Relaxed structures: Ge3Si3N8

One point defect at a time was put into Ge3Si3N8: Si interstitial; F interstitial. The perfect cell has 28 atoms. Its lattice was held, and the atoms relaxed.

A neutral Si interstitial in Ge3Si3N8 (P-6), 28-atom cell, relaxed in r2SCAN (VASP):
29
Lattice="0 0 5.983 7.8228 0 0 -3.9114 6.7747 0" pbc="T T T"
Ge 5.379 1.206 1.045
Si 2.306 1.593 1.039
N -1.003 2.424 0.974
Ge 4.207 4.101 1.048
N 2.45 4.732 0.981
N -1.242 6.621 0.991
N 3.9 2.286 1.052
N 5.46 0.164 2.532
N 1.426 2.076 2.454
Si -0.147 2.842 2.469
N 0.075 4.567 2.465
N 5.112 4.673 2.519
Si 1.678 5.216 2.489
Si -1.281 5.653 2.489
Ge 5.47 1.21 4.017
Ge 2.324 1.62 4.002
N 4.015 2.33 4.032
N -0.946 2.428 3.972
Ge 4.226 4.15 4.016
N 2.449 4.708 3.983
N -1.251 6.561 3.99
N 5.37 0.16 5.523
Si -0.165 2.86 5.475
N 0.079 4.559 5.475
N 5.136 4.651 5.539
Si 1.668 5.194 5.472
Si -1.237 5.655 5.487
N 1.443 2.102 5.583
Ge 0.079 0.067 5.939

A neutral Si interstitial in Ge3Si3N8 (P-6), 28-atom cell, relaxed in PBEsol (GPAW):
29
Lattice="0 0 6.0122 7.8644 0 0 -3.9322 6.8108 0" pbc="T T T"
Ge 0.074 0.044 0.142
Ge 5.316 1.205 1.023
Si 2.264 1.551 1.041
N 3.862 2.314 1.05
N -1.026 2.375 0.967
Ge 4.26 4.111 1.049
N 2.528 4.844 0.976
N -1.152 6.651 1.031
N 5.495 0.165 2.525
N 1.421 2.095 2.463
Si -0.167 2.842 2.475
N 0.09 4.573 2.473
N -2.681 4.676 2.524
Si 1.7 5.238 2.489
Si -1.259 5.683 2.511
Ge 5.486 1.209 4.034
Ge 2.353 1.655 4.008
N -0.962 2.425 3.988
N 4.048 2.37 4.046
Ge 4.281 4.196 4.038
N 2.492 4.744 3.978
N -1.296 6.606 4.011
N 5.161 0.156 5.518
Si -0.17 2.846 5.493
N 0.132 4.553 5.498
Si 1.735 5.275 5.476
Si -1.149 5.712 5.529
N 1.413 2.033 5.587
N -2.693 4.776 5.573

A neutral F interstitial in Ge3Si3N8 (P-6), 28-atom cell, spin-polarized, relaxed in r2SCAN (VASP) (doubtful: a missing or small moment may come from starting with too little spin, or none):
29
Lattice="0 0 5.983 7.8228 0 0 -3.9114 6.7747 0" pbc="T T T"
F 0.373 0.271 0.974
Ge 5.421 1.219 0.974
Ge 1.972 1.356 0.974
N 3.877 2.257 0.974
N -1.012 2.484 0.974
Ge 4.185 4.095 0.974
N 2.465 4.77 0.974
N -1.118 6.483 0.974
N 5.48 0.178 2.471
N 1.399 2.163 2.498
Si -0.18 2.866 2.475
N 0.094 4.568 2.506
N 5.113 4.63 2.463
Si 1.696 5.227 2.467
Si -1.276 5.608 2.47
Ge 5.462 1.194 3.966
Ge 2.289 1.605 3.966
N 3.991 2.309 3.966
N -0.97 2.396 3.966
Ge 4.224 4.145 3.966
N 2.504 4.803 3.966
N -1.33 6.543 3.966
N 1.399 2.163 5.433
N 0.094 4.568 5.425
N 5.48 0.178 5.461
Si -0.18 2.866 5.456
N 5.113 4.63 5.469
Si 1.696 5.227 5.464
Si -1.276 5.608 5.461

A neutral F interstitial in Ge3Si3N8 (P-6), 28-atom cell, spin-polarized, relaxed in PBEsol (GPAW):
29
Lattice="0 0 6.0122 7.8644 0 0 -3.9322 6.8108 0" pbc="T T T"
F 0.406 0.294 0.979
Ge 5.431 1.212 0.979
Ge 1.993 1.382 0.979
N 3.884 2.261 0.979
N -1.041 2.494 0.979
Ge 4.217 4.104 0.979
N 2.485 4.784 0.979
N -1.097 6.532 0.979
N 5.508 0.16 2.482
N 1.407 2.208 2.507
Si -0.199 2.88 2.486
N 0.088 4.59 2.52
N 5.149 4.657 2.472
Si 1.707 5.233 2.48
Si -1.279 5.65 2.481
Ge 5.483 1.185 3.985
Ge 2.294 1.627 3.985
N 4.013 2.318 3.985
N -0.989 2.406 3.985
Ge 4.258 4.162 3.985
N 2.52 4.812 3.985
N -1.334 6.59 3.985
N 5.508 0.16 5.488
N 1.407 2.208 5.463
Si -0.199 2.88 5.484
N 0.088 4.59 5.45
N 5.149 4.657 5.498
Si 1.707 5.233 5.49
Si -1.279 5.65 5.489
